Relaxed structures: MgZnSSe

Biaxial strain was applied to MgZnSSe in the (10-10) plane. Positive strain is tensile. Indices refer to the conventional cell of the ordered crystal (R3m). The atoms and the rest of the lattice relaxed, so that the only stress is the imposed one.

MgZnSSe (R3m), relaxed in PBEsol (VASP):
{"group": "R3m", "cell": {"a": 3.996, "c": 19.544}, "sites": [["Mg", "3a", 0, 0, 0.4958], ["S", "3a", 0, 0, 0.1226], ["Se", "3a", 0, 0, 0.6279], ["Zn", "3a", 0, 0, 0.0037]]}

MgZnSSe (R3m), relaxed in SCAN (VASP):
{"group": "R3m", "cell": {"a": 3.995, "c": 19.546}, "sites": [["Mg", "3a", 0, 0, 0.4959], ["S", "3a", 0, 0, 0.1229], ["Se", "3a", 0, 0, 0.6276], ["Zn", "3a", 0, 0, 0.0037]]}

MgZnSSe (R3m), relaxed in AM05 (SIESTA):
{"group": "R3m", "cell": {"a": 4.027, "c": 19.561}, "sites": [["Mg", "3a", 0, 0, 0.504], ["S", "3a", 0, 0, 0.8778], ["Se", "3a", 0, 0, 0.3715], ["Zn", "3a", 0, 0, 0.9967]]}

MgZnSSe (R3m), -2% biaxial strain in the (10-10) plane, relaxed in PBEsol (VASP):
{"group": "Cm", "cell": {"a": 7.056, "b": 3.916, "c": 6.844, "beta": 111.14}, "sites": [["Mg", "2a", 0.0073, 0.5, 0.5148], ["S", "2a", 0.375, 0.5, 0.6293], ["Se", "2a", 0.3699, 0, 0.1152], ["Zn", "2a", 0.4979, 0.5, 0.9907]]}

MgZnSSe (R3m), -2% biaxial strain in the (10-10) plane, relaxed in AM05 (SIESTA):
{"group": "Cm", "cell": {"a": 7.115, "b": 3.946, "c": 6.859, "beta": 111.32}, "sites": [["Mg", "2a", 0.0069, 0.5, 0.5145], ["S", "2a", 0.3752, 0.5, 0.6303], ["Se", "2a", 0.3692, 0, 0.1132], ["Zn", "2a", 0.4987, 0.5, 0.992]]}

MgZnSSe (R3m), -1% biaxial strain in the (10-10) plane, relaxed in PBEsol (VASP):
{"group": "Cm", "cell": {"a": 6.987, "b": 3.956, "c": 6.876, "beta": 110.3}, "sites": [["Mg", "2a", 0.4943, 0, 0.4865], ["S", "2a", 0.1238, 0, 0.3692], ["Se", "2a", 0.129, 0.5, 0.8841], ["Zn", "2a", 0.0029, 0, 0.0102]]}

MgZnSSe (R3m), -1% biaxial strain in the (10-10) plane, relaxed in AM05 (SIESTA):
{"group": "Cm", "cell": {"a": 7.044, "b": 3.987, "c": 6.89, "beta": 110.47}, "sites": [["Mg", "2a", 0.0057, 0.5, 0.5134], ["S", "2a", 0.3767, 0.5, 0.6319], ["Se", "2a", 0.3702, 0, 0.1138], ["Zn", "2a", 0.4974, 0.5, 0.9909]]}

MgZnSSe (R3m), +1% biaxial strain in the (10-10) plane, relaxed in PBEsol (VASP):
{"group": "Cm", "cell": {"a": 6.857, "b": 4.036, "c": 6.946, "beta": 108.69}, "sites": [["Mg", "2a", 0.4973, 0, 0.4883], ["S", "2a", 0.1215, 0, 0.3665], ["Se", "2a", 0.1268, 0.5, 0.8831], ["Zn", "2a", 0.0044, 0, 0.012]]}

MgZnSSe (R3m), +1% biaxial strain in the (10-10) plane, relaxed in AM05 (SIESTA):
{"group": "Cm", "cell": {"a": 6.907, "b": 4.067, "c": 6.958, "beta": 108.82}, "sites": [["Mg", "2a", 0.4972, 0, 0.4887], ["S", "2a", 0.1209, 0, 0.3654], ["Se", "2a", 0.1276, 0.5, 0.885], ["Zn", "2a", 0.0043, 0, 0.0109]]}

MgZnSSe (R3m), +2% biaxial strain in the (10-10) plane, relaxed in PBEsol (VASP):
{"group": "Cm", "cell": {"a": 6.794, "b": 4.076, "c": 6.981, "beta": 107.87}, "sites": [["Mg", "2a", 0.4985, 0, 0.489], ["S", "2a", 0.1204, 0, 0.3654], ["Se", "2a", 0.1259, 0.5, 0.8828], ["Zn", "2a", 0.0052, 0, 0.0128]]}

MgZnSSe (R3m), +2% biaxial strain in the (10-10) plane, relaxed in SCAN (VASP):
{"group": "Cm", "cell": {"a": 6.807, "b": 4.075, "c": 6.984, "beta": 107.93}, "sites": [["Mg", "2a", 0.0024, 0.5, 0.5113], ["S", "2a", 0.3796, 0.5, 0.6336], ["Se", "2a", 0.3737, 0, 0.1181], ["Zn", "2a", 0.4944, 0.5, 0.987]]}

MgZnSSe (R3m), +2% biaxial strain in the (10-10) plane, relaxed in AM05 (SIESTA):
{"group": "Cm", "cell": {"a": 6.841, "b": 4.107, "c": 6.992, "beta": 107.99}, "sites": [["Mg", "2a", 0.0013, 0.5, 0.5105], ["S", "2a", 0.38, 0.5, 0.6358], ["Se", "2a", 0.3735, 0, 0.1154], ["Zn", "2a", 0.4951, 0.5, 0.9883]]}

MgZnSSe (R3m), +2% biaxial strain in the (10-10) plane, other dimensions held, relaxed in PBEsol (VASP):
{"group": "Cm", "cell": {"a": 6.921, "b": 4.076, "c": 7.034, "beta": 109.15}, "sites": [["Mg", "2a", 0.4982, 0, 0.4879], ["S", "2a", 0.1218, 0, 0.3662], ["Se", "2a", 0.1259, 0.5, 0.8837], ["Zn", "2a", 0.0041, 0, 0.0122]]}

MgZnSSe (R3m), +2% biaxial strain in the (10-10) plane, other dimensions held, relaxed in AM05 (SIESTA):
{"group": "Cm", "cell": {"a": 6.975, "b": 4.107, "c": 7.046, "beta": 109.27}, "sites": [["Mg", "2a", 0.4983, 0, 0.4884], ["S", "2a", 0.1213, 0, 0.3649], ["Se", "2a", 0.1265, 0.5, 0.8855], ["Zn", "2a", 0.0038, 0, 0.0111]]}
